Relaxed structures: TaVNi6

Biaxial strain was applied to TaVNi6 in the (010) plane. Positive strain is tensile. Indices refer to the conventional cell of the ordered crystal (Pmm2). The atoms and the rest of the lattice relaxed, so that the only stress is the imposed one.

TaVNi6 (Pmm2), relaxed in r2SCAN (VASP):
{"group": "Pmm2", "cell": {"a": 4.139, "b": 5.013, "c": 4.427}, "sites": [["Ni", "1b", 0, 0.5, 0.8331], ["Ni", "1c", 0.5, 0, 0.1842], ["Ni", "2g", 0, 0.2569, 0.337], ["Ni", "2h", 0.5, 0.2583, 0.658], ["Ta", "1a", 0, 0, 0.8435], ["V", "1d", 0.5, 0.5, 0.1492]]}

TaVNi6 (Pmm2), relaxed in PBEsol (VASP):
{"group": "Pmm2", "cell": {"a": 4.12, "b": 4.997, "c": 4.412}, "sites": [["Ni", "1b", 0, 0.5, 0.8332], ["Ni", "1c", 0.5, 0, 0.1841], ["Ni", "2g", 0, 0.2568, 0.3362], ["Ni", "2h", 0.5, 0.2582, 0.6586], ["Ta", "1a", 0, 0, 0.8427], ["V", "1d", 0.5, 0.5, 0.1506]]}

TaVNi6 (Pmm2), relaxed in SOGGA (VASP):
{"group": "Pmm2", "cell": {"a": 4.109, "b": 4.986, "c": 4.402}, "sites": [["Ni", "1b", 0, 0.5, 0.8326], ["Ni", "1c", 0.5, 0, 0.1845], ["Ni", "2g", 0, 0.2567, 0.3363], ["Ni", "2h", 0.5, 0.2582, 0.6585], ["Ta", "1a", 0, 0, 0.8426], ["V", "1d", 0.5, 0.5, 0.1507]]}

TaVNi6 (Pmm2), +1.2% biaxial strain in the (010) plane, relaxed in r2SCAN (VASP):
{"group": "Pmm2", "cell": {"a": 4.189, "b": 4.969, "c": 4.48}, "sites": [["Ni", "1b", 0, 0.5, 0.8342], ["Ni", "1c", 0.5, 0, 0.1827], ["Ni", "2g", 0, 0.2563, 0.3384], ["Ni", "2h", 0.5, 0.2572, 0.6569], ["Ta", "1a", 0, 0, 0.8459], ["V", "1d", 0.5, 0.5, 0.1467]]}

TaVNi6 (Pmm2), +1.2% biaxial strain in the (010) plane, relaxed in PBEsol (VASP):
{"group": "Pmm2", "cell": {"a": 4.169, "b": 4.954, "c": 4.465}, "sites": [["Ni", "1b", 0, 0.5, 0.8341], ["Ni", "1c", 0.5, 0, 0.1826], ["Ni", "2g", 0, 0.2561, 0.3375], ["Ni", "2h", 0.5, 0.257, 0.6575], ["Ta", "1a", 0, 0, 0.8449], ["V", "1d", 0.5, 0.5, 0.1484]]}

TaVNi6 (Pmm2), +1.2% biaxial strain in the (010) plane, relaxed in SOGGA (VASP):
{"group": "Pmm2", "cell": {"a": 4.158, "b": 4.944, "c": 4.455}, "sites": [["Ni", "1b", 0, 0.5, 0.8335], ["Ni", "1c", 0.5, 0, 0.1831], ["Ni", "2g", 0, 0.2561, 0.3377], ["Ni", "2h", 0.5, 0.2571, 0.6574], ["Ta", "1a", 0, 0, 0.8449], ["V", "1d", 0.5, 0.5, 0.1485]]}

TaVNi6 (Pmm2), +2.4% biaxial strain in the (010) plane, relaxed in r2SCAN (VASP):
{"group": "Pmm2", "cell": {"a": 4.239, "b": 4.931, "c": 4.533}, "sites": [["Ni", "1b", 0, 0.5, 0.8351], ["Ni", "1c", 0.5, 0, 0.1814], ["Ni", "2g", 0, 0.2557, 0.3396], ["Ni", "2h", 0.5, 0.2562, 0.656], ["Ta", "1a", 0, 0, 0.8481], ["V", "1d", 0.5, 0.5, 0.1442]]}

TaVNi6 (Pmm2), +2.4% biaxial strain in the (010) plane, relaxed in PBEsol (VASP):
{"group": "Pmm2", "cell": {"a": 4.219, "b": 4.917, "c": 4.518}, "sites": [["Ni", "1b", 0, 0.5, 0.8348], ["Ni", "1c", 0.5, 0, 0.1815], ["Ni", "2g", 0, 0.2555, 0.3385], ["Ni", "2h", 0.5, 0.256, 0.6568], ["Ta", "1a", 0, 0, 0.847], ["V", "1d", 0.5, 0.5, 0.1462]]}

TaVNi6 (Pmm2), +2.4% biaxial strain in the (010) plane, relaxed in SOGGA (VASP):
{"group": "Pmm2", "cell": {"a": 4.207, "b": 4.908, "c": 4.508}, "sites": [["Ni", "1b", 0, 0.5, 0.8343], ["Ni", "1c", 0.5, 0, 0.1819], ["Ni", "2g", 0, 0.2555, 0.3388], ["Ni", "2h", 0.5, 0.2561, 0.6565], ["Ta", "1a", 0, 0, 0.847], ["V", "1d", 0.5, 0.5, 0.1463]]}

TaVNi6 (Pmm2), +3.6% biaxial strain in the (010) plane, relaxed in r2SCAN (VASP):
{"group": "Pmm2", "cell": {"a": 4.289, "b": 4.898, "c": 4.586}, "sites": [["Ni", "1b", 0, 0.5, 0.8353], ["Ni", "1c", 0.5, 0, 0.1808], ["Ni", "2g", 0, 0.2553, 0.3405], ["Ni", "2h", 0.5, 0.2553, 0.6555], ["Ta", "1a", 0, 0, 0.8502], ["V", "1d", 0.5, 0.5, 0.1417]]}

TaVNi6 (Pmm2), +3.6% biaxial strain in the (010) plane, relaxed in PBEsol (VASP):
{"group": "Pmm2", "cell": {"a": 4.268, "b": 4.884, "c": 4.571}, "sites": [["Ni", "1b", 0, 0.5, 0.835], ["Ni", "1c", 0.5, 0, 0.1808], ["Ni", "2g", 0, 0.255, 0.3393], ["Ni", "2h", 0.5, 0.2551, 0.6564], ["Ta", "1a", 0, 0, 0.8489], ["V", "1d", 0.5, 0.5, 0.1439]]}

TaVNi6 (Pmm2), +3.6% biaxial strain in the (010) plane, relaxed in SOGGA (VASP):
{"group": "Pmm2", "cell": {"a": 4.256, "b": 4.876, "c": 4.56}, "sites": [["Ni", "1b", 0, 0.5, 0.8346], ["Ni", "1c", 0.5, 0, 0.1812], ["Ni", "2g", 0, 0.255, 0.3397], ["Ni", "2h", 0.5, 0.2552, 0.656], ["Ta", "1a", 0, 0, 0.849], ["V", "1d", 0.5, 0.5, 0.144]]}

TaVNi6 (Pmm2), +3.6% biaxial strain in the (010) plane, other dimensions held, relaxed in r2SCAN (VASP):
{"group": "Pmm2", "cell": {"a": 4.289, "b": 5.013, "c": 4.586}, "sites": [["Ni", "1b", 0, 0.5, 0.8355], ["Ni", "1c", 0.5, 0, 0.1808], ["Ni", "2g", 0, 0.2556, 0.3388], ["Ni", "2h", 0.5, 0.2561, 0.6571], ["Ta", "1a", 0, 0, 0.8483], ["V", "1d", 0.5, 0.5, 0.1436]]}

TaVNi6 (Pmm2), +3.6% biaxial strain in the (010) plane, other dimensions held, relaxed in PBEsol (VASP):
{"group": "Pmm2", "cell": {"a": 4.268, "b": 4.997, "c": 4.571}, "sites": [["Ni", "1b", 0, 0.5, 0.8352], ["Ni", "1c", 0.5, 0, 0.1809], ["Ni", "2g", 0, 0.2554, 0.3377], ["Ni", "2h", 0.5, 0.2559, 0.6579], ["Ta", "1a", 0, 0, 0.847], ["V", "1d", 0.5, 0.5, 0.1457]]}

TaVNi6 (Pmm2), +3.6% biaxial strain in the (010) plane, other dimensions held, relaxed in SOGGA (VASP):
{"group": "Pmm2", "cell": {"a": 4.256, "b": 4.987, "c": 4.56}, "sites": [["Ni", "1b", 0, 0.5, 0.8346], ["Ni", "1c", 0.5, 0, 0.1815], ["Ni", "2g", 0, 0.2554, 0.338], ["Ni", "2h", 0.5, 0.256, 0.6576], ["Ta", "1a", 0, 0, 0.847], ["V", "1d", 0.5, 0.5, 0.1457]]}
